Relaxed structures: In2IClBr4

In In2IClBr4, every In atom was replaced by Al, Ga or Lu. Each began in the structure of In2IClBr4, and the atoms and the lattice relaxed within its symmetry.

In2IClBr4 (P1), relaxed in r2SCAN+D3(BJ) (our DFT code):
8
Lattice="3.3142 -5.8035 -0.0185 3.5019 5.9103 0.0585 -2.2202 0.0044 6.4904" pbc="T T T"
Cl 4.678 2.148 1.421
Br 1.011 -0.031 1.546
I 4.512 -1.902 1.698
Br -0.036 -2.019 4.892
Br 3.616 0.131 4.932
Br 0.059 2.059 4.974
In 1.128 -3.87 6.468
In 1.272 3.932 6.5

In2IClBr4 (P1), relaxed in HSE06+D3(BJ) (our DFT code):
8
Lattice="3.2807 -5.7398 -0.0312 3.46 5.8418 0.0618 -2.2038 0.0156 6.3342" pbc="T T T"
Cl 4.617 2.105 1.418
Br 1.02 -0.032 1.541
I 4.452 -1.858 1.66
Br -0.031 -1.964 4.745
Br 3.543 0.141 4.776
Br 0.058 2.021 4.828
In 1.11 -3.821 6.304
In 1.249 3.893 6.343

In2IClBr4 (P1), relaxed in rev-vdW-DF2 (CP2K):
8
Lattice="3.34 -5.8495 -0.0242 3.537 5.9616 0.0679 -2.2366 0.0114 6.4822" pbc="T T T"
Cl 4.719 2.158 1.453
Br 1.032 -0.035 1.576
I 4.538 -1.894 1.71
Br -0.025 -2.007 4.859
Br 3.633 0.148 4.902
Br 0.077 2.061 4.946
In 1.141 -3.893 6.458
In 1.289 3.967 6.5

Al2IClBr4 (P1), relaxed in rVV10 (our DFT code) (doubtful: it relaxed to a cell whose proportions differ from the given one's by over 8%):
8
Lattice="3.1341 -5.5014 -0.0244 3.3318 5.6141 0.0741 -2.0959 0.0128 6.3238" pbc="T T T"
Cl 4.452 2.08 1.321
Br 0.926 -0.017 1.455
I 4.292 -1.829 1.63
Br -0.026 -1.921 4.807
Br 3.465 0.134 4.867
Br 0.053 1.994 4.916
Al 1.043 -3.663 6.297
Al 1.25 3.738 6.349

Al2IClBr4 (P1), relaxed in HSE06+D3(BJ) (our DFT code):
8
Lattice="3.0731 -5.3909 -0.0278 3.2574 5.496 0.0722 -2.0569 0.0161 6.2533" pbc="T T T"
Cl 4.356 2.029 1.294
Br 0.912 -0.018 1.418
I 4.206 -1.796 1.594
Br -0.029 -1.88 4.765
Br 3.384 0.126 4.825
Br 0.043 1.958 4.876
Al 1.019 -3.586 6.221
Al 1.217 3.667 6.277

Al2IClBr4 (P1), relaxed in rev-vdW-DF2 (CP2K):
8
Lattice="3.1226 -5.4872 -0.0216 3.3201 5.5999 0.0737 -2.0863 0.0105 6.3726" pbc="T T T"
Cl 4.438 2.077 1.315
Br 0.92 -0.018 1.443
I 4.278 -1.83 1.63
Br -0.024 -1.919 4.862
Br 3.453 0.129 4.929
Br 0.057 1.988 4.971
Al 1.043 -3.652 6.346
Al 1.246 3.728 6.398

Ga2IClBr4 (P1), relaxed in rVV10 (our DFT code):
8
Lattice="3.1928 -5.5972 -0.011 3.3635 5.6943 0.0614 -2.1245 0.0045 6.2975" pbc="T T T"
Cl 4.49 2.073 1.38
Br 0.964 -0.02 1.501
I 4.353 -1.851 1.64
Br -0.021 -1.944 4.767
Br 3.496 0.133 4.802
Br 0.062 1.992 4.826
Ga 1.088 -3.743 6.287
Ga 1.244 3.772 6.311

Ga2IClBr4 (P1), relaxed in HSE06+D3(BJ) (our DFT code):
8
Lattice="3.1196 -5.4679 -0.0169 3.2865 5.5629 0.0606 -2.0821 0.008 6.242" pbc="T T T"
Cl 4.393 2.031 1.336
Br 0.938 -0.018 1.45
I 4.258 -1.817 1.596
Br -0.031 -1.907 4.746
Br 3.416 0.123 4.787
Br 0.048 1.961 4.818
Ga 1.054 -3.649 6.222
Ga 1.21 3.697 6.256

Ga2IClBr4 (P1), relaxed in rev-vdW-DF2 (CP2K):
8
Lattice="3.1851 -5.5804 -0.012 3.3411 5.6691 0.0583 -2.1194 0.0058 6.3703" pbc="T T T"
Ga 3.181 -3.736 0.021
Cl 4.467 2.068 1.364
Br 0.96 -0.027 1.482
I 4.354 -1.858 1.64
Br -0.013 -1.943 4.844
Br 3.472 0.127 4.886
Br 0.045 1.989 4.908
Ga 1.234 3.758 6.343

Lu2IClBr4 (P1), relaxed in rVV10 (our DFT code):
8
Lattice="3.4019 -5.9513 -0.0688 3.6199 6.0758 0.0828 -2.3121 0.0414 6.4581" pbc="T T T"
Cl 4.856 2.234 1.445
Br 1.027 -0.053 1.6
I 4.611 -1.895 1.696
Br -0.048 -2.013 4.784
Br 3.683 0.173 4.824
Br 0.05 2.121 4.952
Lu 1.12 -3.941 6.389
Lu 1.307 4.077 6.475

Lu2IClBr4 (P1), relaxed in HSE06+D3(BJ) (our DFT code):
8
Lattice="3.3743 -5.8909 -0.0704 3.5616 5.9977 0.0773 -2.2901 0.0449 6.392" pbc="T T T"
Cl 4.786 2.193 1.423
Br 1.023 -0.049 1.571
I 4.564 -1.882 1.666
Br -0.043 -1.987 4.746
Br 3.625 0.156 4.778
Br 0.033 2.097 4.902
Lu 1.105 -3.902 6.321
Lu 1.28 4.026 6.402

Lu2IClBr4 (P1), relaxed in rev-vdW-DF2 (CP2K):
8
Lattice="3.3834 -5.898 -0.0638 3.6077 6.0256 0.0695 -2.3093 0.029 6.5274" pbc="T T T"
Cl 4.847 2.223 1.418
Br 1.024 -0.054 1.572
I 4.607 -1.882 1.694
Br -0.076 -2.023 4.861
Br 3.666 0.164 4.91
Br 0.026 2.105 5.018
Lu 1.109 -3.906 6.47
Lu 1.294 4.028 6.533

Lu2IClBr4 (P1), held on the lattice of In2IClBr4, relaxed in r2SCAN+D3(BJ) (our DFT code):
8
Lattice="3.3143 -5.8033 -0.0203 3.5022 5.9102 0.0585 -2.222 0.0054 6.4911" pbc="T T T"
Cl 4.682 2.145 1.437
Br 1.026 -0.038 1.584
I 4.482 -1.854 1.746
Br 0.004 -1.979 4.849
Br 3.558 0.113 4.898
Br 0.079 2.012 4.966
Lu 1.119 -3.878 6.456
Lu 1.283 3.933 6.492

Lu2IClBr4 (P1), held on the lattice of In2IClBr4, relaxed in rVV10 (our DFT code):
8
Lattice="3.3433 -5.8551 -0.0291 3.5442 5.9695 0.0666 -2.2454 0.0134 6.3823" pbc="T T T"
Cl 4.733 2.166 1.465
Br 1.047 -0.043 1.609
I 4.508 -1.834 1.727
Br 0.012 -1.976 4.721
Br 3.576 0.134 4.774
Br 0.095 2.009 4.856
Lu 1.128 -3.907 6.345
Lu 1.301 3.976 6.386

Lu2IClBr4 (P1), held on the lattice of In2IClBr4, relaxed in HSE06+D3(BJ) (our DFT code):
8
Lattice="3.2805 -5.7394 -0.0317 3.4602 5.8417 0.0619 -2.2042 0.0159 6.3343" pbc="T T T"
Cl 4.616 2.096 1.45
Br 1.047 -0.04 1.586
I 4.417 -1.797 1.714
Br 0.021 -1.917 4.693
Br 3.469 0.123 4.738
Br 0.084 1.96 4.809
Lu 1.102 -3.829 6.294
Lu 1.262 3.891 6.331
